Tl2TeI6 (Fm-3m)

Tl2TeI6 was derived from Cs2TeI6 (Fm-3m) by replacing Cs by Tl.

We optimised the atoms and lattice with plane-wave r2SCAN in VASP, keeping the symmetry. We then ran the hybrid HSE06@PBE (GPAW) on the result. For comparison we relaxed it with PBEsol (GPAW) and the machine-learned potential MACE-MPA-0.

Computing times, on virtual CPUs of a shared Intel Xeon server
Method | k-points | One run
r2SCAN (VASP) | 4×4×4 | not given
r2SCAN (GPAW) | 4×4×4 | 7.6 min on 6 CPUs
PBEsol (GPAW) | 4×4×4 | 2.3 min on 2 CPUs
MS2 (VASP) | 4×4×4 | not given
HSE06@PBE (GPAW) | 2×2×2 | 82 s on 2 CPUs
MACE-MPA-0 | n/a | under 1 s on 1 CPU
One run is the wall time to compute the 9-atom cell from scratch, at fixed geometry with those k-points, plus any analysis of its bands, orbitals and charges, which differs between methods.

A machine-learned potential finds that this structure, once disturbed, distorts and gains at least 44 meV per atom. Spin-orbit coupling is left out of the properties listed below, though the crystal holds I, Te and Tl. The formation energy's elemental references include the I2 molecule.

{"space_group": "Fm-3m (No. 225)", "abc_angstrom": [11.546, 11.546, 11.546], "angles": [90, 90, 90], "sites": [["Te", "4a", 0, 0, 0], ["I", "24e", 0, 0, 0.2539], ["Tl", "8c", 0.25, 0.25, 0.25]]}

Te has 6 I at 2.93 Å.

Property | r2SCAN | HSE06@PBE | PBEsol | MACE-MPA-0
Band gap (eV) | 1.42 | 1.77 | 0.93 | n/a
Formation energy (eV/atom) | −0.551 | n/a | −0.510 | −0.505
Volume per atom (Å³) | 42.76 | n/a | 39.59 | 44.75
Harmonic-mean electron mass (m_e) | 0.266 | n/a | 0.209 | n/a

In r2SCAN the gap is indirect; the valence edge is mainly I p; the conduction edge is mainly Te p and I p.

At 0 K, MACE-MPA-0 finds it unstable, with imaginary vibration at the zone centre (down to 36i cm⁻¹).